Relaxed structures: NbFeCo3Cu3

The amount of Zn in NbFeCo3Cu3 was varied, by putting it in place of one Co atom (next to 4 Co, 4 Cu and 4 Nb) in cells of 32 and 16 atoms. In each cell the atoms and the lattice relaxed.

Zn substituting for Co (next to 4 Co, 4 Cu and 4 Nb) in NbFeCo3Cu3 (P-4m2), 8.33% Zn, spin-polarized, relaxed in PBEsol (GPAW):
{"group": "I-4m2", "cell": {"a": 7.243, "c": 14.298}, "sites": [["Co", "2d", 0, 0.5, 0.75], ["Co", "4e", 0, 0, 0.25], ["Co", "8i", 0, 0.2477, 0.1231], ["Co", "8i", 0, 0.2507, 0.6207], ["Cu", "2a", 0, 0, 0], ["Cu", "2b", 0, 0, 0.5], ["Cu", "4f", 0, 0.5, 0.0018], ["Cu", "8i", 0, 0.2461, 0.38], ["Cu", "8i", 0, 0.2496, 0.8825], ["Fe", "8g", 0.2495, 0.2495, 0.5], ["Nb", "8h", 0.2412, 0.2589, 0.75], ["Zn", "2c", 0, 0.5, 0.25]]}

Zn substituting for Co (next to 4 Co, 4 Cu and 4 Nb) in NbFeCo3Cu3 (P-4m2), 16.7% Zn, spin-polarized, relaxed in PBEsol (GPAW):
{"group": "I-42m", "cell": {"a": 5.192, "c": 14.078}, "sites": [["Co", "2a", 0, 0, 0], ["Co", "8i", 0.2487, 0.2487, 0.8725], ["Cu", "4e", 0, 0, 0.251], ["Cu", "8i", 0.2439, 0.2439, 0.1321], ["Fe", "4d", 0, 0.5, 0.25], ["Nb", "4c", 0, 0.5, 0], ["Zn", "2b", 0, 0, 0.5]]}
